Relaxed structures: BaCa2MgSi2O8

In BaCa2MgSi2O8, one Ca atom in 6 was replaced by Na or Ag. All runs used one cell of 42 atoms, in which the atoms and the lattice relaxed.

BaCa2MgSi2O8 (P-3), relaxed in SOGGA (VASP):
{"group": "P-3", "cell": {"a": 5.403, "c": 6.77}, "sites": [["Ba", "1a", 0, 0, 0], ["Ca", "2d", "1/3", "2/3", 0.3433], ["Mg", "1b", 0, 0, 0.5], ["O", "2d", "1/3", "2/3", 0.0134], ["O", "6g", 0.1145, 0.352, 0.676], ["Si", "2d", "1/3", "2/3", 0.7753]]}

Na substituting for Ca in BaCa2MgSi2O8 (P-3), 1 in 6, spin-polarized, relaxed in r2SCAN (our DFT code):
{"group": "R3", "cell": {"a": 9.389, "c": 20.525}, "sites": [["Ba", "9b", 0.009, 0.3411, 0.3342], ["Ca", "3a", 0, 0, 0.1141], ["Ca", "3a", 0, 0, 0.444], ["Ca", "9b", 0.0068, 0.6671, 0.5528], ["Mg", "9b", 0.0006, 0.3322, 0.8329], ["Na", "3a", 0, 0, 0.7784], ["O", "3a", 0, 0, 0.0033], ["O", "3a", 0, 0, 0.3348], ["O", "3a", 0, 0, 0.6655], ["O", "9b", 0.0062, 0.6797, 0.6651], ["O", "9b", 0.0355, 0.1774, 0.8955], ["O", "9b", 0.0397, 0.1764, 0.5564], ["O", "9b", 0.0471, 0.1792, 0.225], ["O", "9b", 0.1718, 0.8064, 0.4425], ["O", "9b", 0.1763, 0.8002, 0.7775], ["O", "9b", 0.1785, 0.8073, 0.105], ["Si", "3a", 0, 0, 0.2566], ["Si", "3a", 0, 0, 0.5871], ["Si", "3a", 0, 0, 0.9244], ["Si", "9b", 0, 0.6654, 0.4104]]}

Na substituting for Ca in BaCa2MgSi2O8 (P-3), 1 in 6, spin-polarized, relaxed in PBEsol (our DFT code):
{"group": "R3", "cell": {"a": 9.369, "c": 20.453}, "sites": [["Ba", "9b", 0.0105, 0.3427, 0.6676], ["Ca", "3a", 0, 0, 0.4478], ["Ca", "3a", 0, 0, 0.7775], ["Ca", "9b", 0.0071, 0.6673, 0.886], ["Mg", "9b", 0.0007, 0.3325, 0.1663], ["Na", "3a", 0, 0, 0.1121], ["O", "3a", 0, 0, 0.3381], ["O", "3a", 0, 0, 0.6691], ["O", "3a", 0, 0, 0.9998], ["O", "9b", 0.0067, 0.6815, 0.9972], ["O", "9b", 0.0372, 0.1791, 0.2294], ["O", "9b", 0.0413, 0.1778, 0.8898], ["O", "9b", 0.0494, 0.1809, 0.5585], ["O", "9b", 0.1728, 0.8066, 0.7757], ["O", "9b", 0.1774, 0.7999, 0.1108], ["O", "9b", 0.1804, 0.8077, 0.4376], ["Si", "3a", 0, 0, 0.2586], ["Si", "3a", 0, 0, 0.5904], ["Si", "3a", 0, 0, 0.9209], ["Si", "9b", 0.0013, 0.6677, 0.0764]]}

Na substituting for Ca in BaCa2MgSi2O8 (P-3), 1 in 6, spin-polarized, relaxed in SOGGA (VASP):
{"group": "R3", "cell": {"a": 9.355, "c": 20.425}, "sites": [["Ba", "9b", 0.01, 0.3421, 0.3342], ["Ca", "3a", 0, 0, 0.1148], ["Ca", "3a", 0, 0, 0.4449], ["Ca", "9b", 0.0068, 0.6675, 0.5521], ["Mg", "9b", 0.0007, 0.3324, 0.833], ["Na", "3a", 0, 0, 0.7795], ["O", "3a", 0, 0, 0.005], ["O", "3a", 0, 0, 0.3363], ["O", "3a", 0, 0, 0.6673], ["O", "9b", 0.0061, 0.6804, 0.6634], ["O", "9b", 0.0362, 0.179, 0.8958], ["O", "9b", 0.0397, 0.1775, 0.5566], ["O", "9b", 0.0477, 0.1806, 0.2252], ["O", "9b", 0.1726, 0.8077, 0.4423], ["O", "9b", 0.1774, 0.8011, 0.7772], ["O", "9b", 0.1801, 0.8088, 0.1046], ["Si", "3a", 0, 0, 0.2574], ["Si", "3a", 0, 0, 0.5881], ["Si", "3a", 0, 0, 0.9253], ["Si", "9b", 0.0012, 0.6676, 0.7427]]}

Ag substituting for Ca in BaCa2MgSi2O8 (P-3), 1 in 6, spin-polarized, relaxed in r2SCAN (our DFT code):
{"group": "R3", "cell": {"a": 9.395, "c": 20.404}, "sites": [["Ag", "3a", 0, 0, 0.1055], ["Ba", "9b", 0.0005, 0.3348, 0.667], ["Ca", "3a", 0, 0, 0.4467], ["Ca", "3a", 0, 0, 0.7794], ["Ca", "9b", 0.001, 0.6699, 0.2198], ["Mg", "9b", 0.0012, 0.336, 0.8335], ["O", "3a", 0, 0, 0.0019], ["O", "3a", 0, 0, 0.3358], ["O", "3a", 0, 0, 0.6694], ["O", "9b", 0.002, 0.6714, 0.9975], ["O", "9b", 0.0391, 0.1782, 0.2269], ["O", "9b", 0.0417, 0.177, 0.8915], ["O", "9b", 0.0426, 0.1775, 0.5587], ["O", "9b", 0.1755, 0.801, 0.7758], ["O", "9b", 0.1772, 0.801, 0.4411], ["O", "9b", 0.1793, 0.7994, 0.1091], ["Si", "3a", 0, 0, 0.2567], ["Si", "3a", 0, 0, 0.5908], ["Si", "3a", 0, 0, 0.9229], ["Si", "9b", 0.0026, 0.6685, 0.076]]}

Ag substituting for Ca in BaCa2MgSi2O8 (P-3), 1 in 6, spin-polarized, relaxed in PBEsol (our DFT code):
{"group": "R3", "cell": {"a": 9.371, "c": 20.341}, "sites": [["Ag", "3a", 0, 0, 0.7727], ["Ba", "9b", 0.0012, 0.3318, 0.667], ["Ca", "3a", 0, 0, 0.1136], ["Ca", "3a", 0, 0, 0.4462], ["Ca", "9b", 0.001, 0.6704, 0.8861], ["Mg", "9b", 0.001, 0.3359, 0.5001], ["O", "3a", 0, 0, 0.0037], ["O", "3a", 0, 0, 0.3371], ["O", "3a", 0, 0, 0.6694], ["O", "9b", 0.0028, 0.6731, 0.663], ["O", "9b", 0.0403, 0.18, 0.8943], ["O", "9b", 0.0434, 0.1785, 0.5581], ["O", "9b", 0.0448, 0.1793, 0.2257], ["O", "9b", 0.1768, 0.8008, 0.4424], ["O", "9b", 0.1787, 0.8009, 0.1072], ["O", "9b", 0.181, 0.7992, 0.7757], ["Si", "3a", 0, 0, 0.258], ["Si", "3a", 0, 0, 0.5899], ["Si", "3a", 0, 0, 0.9241], ["Si", "9b", 0.003, 0.6689, 0.7421]]}

Ag substituting for Ca in BaCa2MgSi2O8 (P-3), 1 in 6, spin-polarized, relaxed in SOGGA (VASP):
{"group": "R3", "cell": {"a": 9.355, "c": 20.308}, "sites": [["Ag", "3a", 0, 0, 0.1068], ["Ba", "9b", 0.001, 0.332, 0.0003], ["Ca", "3a", 0, 0, 0.4474], ["Ca", "3a", 0, 0, 0.7802], ["Ca", "9b", 0.0008, 0.6699, 0.2189], ["Mg", "9b", 0.001, 0.3359, 0.8334], ["O", "3a", 0, 0, 0.0035], ["O", "3a", 0, 0, 0.3372], ["O", "3a", 0, 0, 0.6709], ["O", "9b", 0.0022, 0.6728, 0.9959], ["O", "9b", 0.0396, 0.1801, 0.2274], ["O", "9b", 0.0418, 0.1783, 0.8916], ["O", "9b", 0.0434, 0.1791, 0.559], ["O", "9b", 0.1769, 0.8016, 0.7758], ["O", "9b", 0.1784, 0.8017, 0.4407], ["O", "9b", 0.1812, 0.8004, 0.1089], ["Si", "3a", 0, 0, 0.2573], ["Si", "3a", 0, 0, 0.5915], ["Si", "3a", 0, 0, 0.9238], ["Si", "9b", 0.0029, 0.6691, 0.0751]]}
